Relaxed structures: RuIrSi2

In RuIrSi2, one Ir atom in 8 was replaced by Ni or In. All runs used one cell of 32 atoms, in which the atoms and the lattice relaxed.

Ni substituting for Ir in RuIrSi2 (P4/mmm), 1 in 8, relaxed in r2SCAN:
{"group": "I4/mmm", "cell": {"a": 8.394, "c": 11.492}, "sites": [["Ir", "2b", 0, 0, 0.5], ["Ir", "4c", 0, 0.5, 0], ["Ir", "8h", 0.2443, 0.2443, 0.5], ["Ni", "2a", 0, 0, 0], ["Ru", "4d", 0, 0.5, 0.25], ["Ru", "4e", 0, 0, 0.248], ["Ru", "8f", 0.25, 0.25, 0.25], ["Si", "16n", 0, 0.243, 0.1222], ["Si", "16n", 0, 0.2527, 0.3703]]}

Ni substituting for Ir in RuIrSi2 (P4/mmm), 1 in 8, relaxed in PBEsol:
{"group": "I4/mmm", "cell": {"a": 8.375, "c": 11.513}, "sites": [["Ir", "2b", 0, 0, 0.5], ["Ir", "4c", 0, 0.5, 0], ["Ir", "8h", 0.2445, 0.2445, 0.5], ["Ni", "2a", 0, 0, 0], ["Ru", "4d", 0, 0.5, 0.25], ["Ru", "4e", 0, 0, 0.2487], ["Ru", "8f", 0.25, 0.25, 0.25], ["Si", "16n", 0, 0.243, 0.1228], ["Si", "16n", 0, 0.2525, 0.37]]}

In substituting for Ir in RuIrSi2 (P4/mmm), 1 in 8, relaxed in r2SCAN (doubtful: the cell's symmetry or starting geometry may have kept it from a lower structure):
{"group": "I4/mmm", "cell": {"a": 8.527, "c": 11.548}, "sites": [["In", "2a", 0, 0, 0], ["Ir", "2b", 0, 0, 0.5], ["Ir", "4c", 0, 0.5, 0], ["Ir", "8h", 0.2448, 0.2448, 0.5], ["Ru", "4d", 0, 0.5, 0.25], ["Ru", "4e", 0, 0, 0.2497], ["Ru", "8f", 0.25, 0.25, 0.25], ["Si", "16n", 0, 0.2473, 0.3741], ["Si", "16n", 0, 0.2628, 0.132]]}

In substituting for Ir in RuIrSi2 (P4/mmm), 1 in 8, relaxed in PBEsol:
{"group": "I4/mmm", "cell": {"a": 8.483, "c": 11.621}, "sites": [["In", "2a", 0, 0, 0], ["Ir", "2b", 0, 0, 0.5], ["Ir", "4c", 0, 0.5, 0], ["Ir", "8h", 0.2441, 0.2441, 0.5], ["Ru", "4d", 0, 0.5, 0.25], ["Ru", "4e", 0, 0, 0.2519], ["Ru", "8f", 0.25, 0.25, 0.25], ["Si", "16n", 0, 0.2476, 0.3733], ["Si", "16n", 0, 0.2611, 0.1323]]}
